Trigonal Hf8B3NO4 from first principles

This crystal was built from Hf2CO (R-3m; itself made from HfN by substitution) by replacing C by B, then replacing 25% of the B by N in an ordered pattern.

Method
VASP relaxed the cell in PBEsol, with PBE PAW potentials (B, N, O, Hf_pv), a 520 eV cutoff, Gaussian smearing of 0.1 eV. A copy was also relaxed with the machine-learned potential MACE-MPA-0.

Computing times, on virtual CPUs of a shared server
Method | k-points | One run
PBEsol (VASP) | 6×6×6 | 3.5 min on 2 CPUs
MACE-MPA-0 | n/a | under 1 s on 1 CPU
One run is the wall time to compute the 16-atom cell from scratch, at fixed geometry with those k-points, plus any analysis of its bands, orbitals and charges, which differs between methods.

The density of states is a broadened average over interpolated bands, and can be 20% or more from the value at the Fermi level itself.

Properties
Method | Formation energy (eV/atom) | Volume per atom (Å³) | Bulk modulus (GPa) | Density of states within 0.4 eV of E_F (states/eV per atom)
PBEsol | −1.834 | 12.28 | n/a | 0.29
MACE-MPA-0 | −1.820 | 12.70 | 162 | n/a

It has no band gap in PBEsol, and the states at the Fermi level are mainly Hf d.

Stability
At 0 K, MACE-MPA-0 finds no imaginary vibration at the zone centre. Its PBEsol energy of mixing from Hf2BO and Hf2NO in the R-3m structure is −32 meV/atom.

Structure
The crystal is trigonal (R-3m). Its primitive cell in POSCAR format:
Hf8B3NO4
1.0
3.268 -1.8868 5.3091
0 3.7736 5.3091
-3.268 -1.8868 5.3091
N B O Hf
1 3 4 8
Direct
0 0 0
0 0.5 0.5
0.5 0 0.5
0.5 0.5 0
0 0.5 0
0 0 0.5
0.5 0.5 0.5
0.5 0 0
0.2531 0.7554 0.7554
0.2522 0.2522 0.2522
0.7554 0.7554 0.2531
0.7554 0.2531 0.7554
0.7478 0.7478 0.7478
0.7469 0.2446 0.2446
0.2446 0.7469 0.2446
0.2446 0.2446 0.7469